Crystal record: HfVH3 (Cmcm)

This crystal was modelled from ZrVH3 (Cmcm; itself made from ZrCoH3 by substitution) by replacing Zr by Hf.

How was it computed?
Structure relaxed by PBE in the program GPAW. Relaxed separately: the machine-learned potential MACE-MPA-0.

Computing times, on virtual CPUs of a shared server
Method | k-points | One run
PBE (GPAW) | 10×10×7 | 3 min on 8 CPUs
MACE-MPA-0 | n/a | under 1 s on 1 CPU
One run is the wall time to compute the 10-atom cell from scratch, at fixed geometry with those k-points, plus any analysis of its bands, orbitals and charges, which differs between methods.

A machine-learned potential finds that this structure, once disturbed, distorts and gains at least 26 meV per atom. The density of states is a broadened average over interpolated bands, and can be 20% or more from the value at the Fermi level itself. The spins were started parallel, and another order may lie lower.

What does the calculation predict?
Property | PBE | MACE-MPA-0
Formation energy (eV/atom) | −0.211 | −0.317
Spin moment per atom (μB) | 0.12 | n/a
Volume per atom (Å³) | 8.70 | 8.53
Bulk modulus (GPa) | n/a | 139
Density of states at E_F (states/eV per atom) | 0.53 | n/a

It has no band gap in PBE, and the states at the Fermi level are mainly V d.

What is known of its stability?
At 0 K, MACE-MPA-0 finds no imaginary vibration in a supercell of 80 atoms.

Where are the atoms?
The crystal is orthorhombic (Cmcm). Its primitive cell in extended XYZ format, in Å:
10
Lattice="1.747 -5.5651 0 1.747 5.5651 0 0 0 4.4756" pbc="T T T"
H 1.747 -1.321 3.357
H 1.747 3.414 2.217
H 1.747 3.414 0.021
H 1.747 -3.414 4.455
H 1.747 -3.414 2.258
H 1.747 1.321 1.119
V 1.747 4.767 3.357
V 1.747 -4.767 1.119
Hf 1.747 -1.537 1.119
Hf 1.747 1.537 3.357